Trigonal Sr7FeIr2O12 from first principles

The starting structure is that of Sr7CaIr2O12 (R32), with Ca replaced by Fe.

Method
VASP relaxed the atoms and the lattice in PBE+U, with PBE PAW potentials (O, Fe_pv, Sr_sv, Ir), a 520 eV cutoff, Gaussian smearing of 0.05 eV, U = 5.3 eV on Fe d and 3×3×3 k-points along the computed cell's own vectors. r2SCAN was run once at that geometry, with no U, from the same starting spins. The spins are collinear and spin–orbit coupling is left out, so no moment has an orbital part. An atom's moment is the part within a sphere round it, so the atoms' moments needn't add up to the cell's. In a test, such moments on V to Ni lay typically 0.2 to 0.4 μB from measured ordered moments. In a test, a search of spin orders like the one below ended with antiparallel spins for three in four known antiferromagnets, and with parallel ones for seven in eight ferromagnets.

Computing times, on virtual CPUs of a shared Intel Xeon server
Method | k-points | Work | Runs | Total CPU time
PBE+U (VASP) | 3×3×3 | 1 cell of 22 atoms, relaxed | 17 | 17 h
r2SCAN (VASP) | 3×3×3 | 1 cell of 22 atoms, fixed geometry | 1 | 83 min
A total includes any relaxation, mostly from another method's geometry, and further runs for band edges, spin states, other properties or references, whose cells and meshes can differ.

In a metal, r2SCAN tends to overstate moments. The PBE+U formation energy is against the pure elements, each relaxed by the same method but with no U on Fe. It includes the fitted corrections of Wang et al. (2021) that the Materials Project uses: −0.687 eV for each O and −2.256 eV for each Fe. In a test on known compounds, such values lay typically 0.05 eV per atom from measured enthalpies, and over 0.18 in one case of ten. It doesn't show whether the crystal is stable against other compounds.

Results
Property | Method and value
Net spin moment of the 22-atom cell | PBE+U gives 4.07 μB, r2SCAN gives 4.06 μB
Formation energy | PBE+U gives −2.498 eV/atom
Volume | PBE+U gives 14.60 Å³ per atom

In PBE+U the state given has parallel spins, and no gap or one of under 0.1 eV. Its spins started with sizes of 5 μB on Fe and 1 μB on Ir. The crystal was first relaxed from a start with parallel spins, and two other patterns of signs were then tried at that geometry. The lower lay 11 meV per atom of Fe or Ir below the first state, so it was relaxed in its turn and was taken further. The first had parallel spins, with a net moment of 6.00 μB for this cell. An order that wasn't tried may lie lower. While the symmetry was kept, the lowest of these states had partly filled d levels and no gap. So it was relaxed again with no symmetry, which lets the d orbitals fill otherwise. That lowered it by 2 meV per atom, and gave the structure and values here. The orders weren't compared again. Any distortions of under 0.02 Å were then averaged out.

Structure
The crystal is trigonal (R32). Its 22-atom cell in JSON:
{"lattice_angstrom": [[4.8983, 2.828, 3.8635], [-4.8983, 2.828, 3.8635], [0.0, -5.656, 3.8635]], "species": ["O", "O", "O", "O", "O", "O", "O", "O", "O", "O", "O", "O", "Fe", "Sr", "Sr", "Sr", "Sr", "Sr", "Sr", "Sr", "Ir", "Ir"], "fractional": [[0.7745, 0.6454, 0.4566], [0.4554, 0.7747, 0.6465], [0.6453, 0.4556, 0.7757], [0.3099, 0.9682, 0.1761], [0.1749, 0.31, 0.9692], [0.968, 0.175, 0.3111], [0.6881, 0.8233, 0.0311], [0.0299, 0.6882, 0.8243], [0.8231, 0.0301, 0.6893], [0.2235, 0.5427, 0.3539], [0.3527, 0.2236, 0.5438], [0.5426, 0.3528, 0.2247], [0.499, 0.4991, 0.5002], [0.863, 0.4991, 0.1361], [0.1349, 0.8632, 0.5002], [0.499, 0.1351, 0.8642], [0.3648, 0.6333, 0.0002], [0.999, 0.365, 0.6343], [0.6331, 0.9991, 0.366], [0.999, 0.9991, 0.0002], [0.7407, 0.7408, 0.7419], [0.2573, 0.2574, 0.2585]]}

Spin moments in μB, in the same order of atoms:
PBE+U: 0.07 0.07 0.07 −0.03 −0.03 −0.03 −0.03 −0.03 −0.03 0.07 0.07 0.07 4.17 0.00 0.00 0.00 0.00 0.00 0.00 0.00 −0.22 −0.22
r2SCAN: 0.09 0.09 0.09 −0.03 −0.03 −0.03 −0.03 −0.03 −0.03 0.09 0.09 0.09 3.97 0.00 0.00 0.00 0.00 0.00 0.00 0.00 −0.21 −0.21